Relaxed structures: CsAu

In CsAu, every Cs atom was replaced by Na, K or Rb. Each began in the structure of CsAu, and the atoms and the lattice relaxed within its symmetry.

CsAu (Fm-3m), relaxed in HSE06 (VASP):
{"group": "Fm-3m", "cell": {"a": 7.444}, "sites": [["Au", "4b", 0, 0, 0.5], ["Cs", "4a", 0, 0, 0]]}

CsAu (Fm-3m), relaxed in PBEsol (Quantum ESPRESSO):
{"group": "Fm-3m", "cell": {"a": 7.106}, "sites": [["Au", "4b", 0, 0, 0.5], ["Cs", "4a", 0, 0, 0]]}

CsAu (Fm-3m), relaxed in LDA (SIESTA):
{"group": "Fm-3m", "cell": {"a": 6.804}, "sites": [["Au", "4b", 0, 0, 0.5], ["Cs", "4a", 0, 0, 0]]}

NaAu (Fm-3m), unstable to distortion according to a learned potential, relaxed in LDA (SIESTA):
{"group": "Fm-3m", "cell": {"a": 5.709}, "sites": [["Au", "4b", 0, 0, 0.5], ["Na", "4a", 0, 0, 0]]}

KAu (Fm-3m), relaxed in LDA (SIESTA):
{"group": "Fm-3m", "cell": {"a": 6.35}, "sites": [["Au", "4b", 0, 0, 0.5], ["K", "4a", 0, 0, 0]]}

RbAu (Fm-3m), relaxed in LDA (SIESTA):
{"group": "Fm-3m", "cell": {"a": 6.586}, "sites": [["Au", "4b", 0, 0, 0.5], ["Rb", "4a", 0, 0, 0]]}

RbAu (Fm-3m), held on the lattice of CsAu, relaxed in PBEsol (Quantum ESPRESSO):
{"group": "Fm-3m", "cell": {"a": 7.106}, "sites": [["Au", "4b", 0, 0, 0.5], ["Rb", "4a", 0, 0, 0]]}

RbAu (Fm-3m), held on the lattice of CsAu, relaxed in LDA (SIESTA):
{"group": "Fm-3m", "cell": {"a": 6.803}, "sites": [["Au", "4b", 0, 0, 0.5], ["Rb", "4a", 0, 0, 0]]}
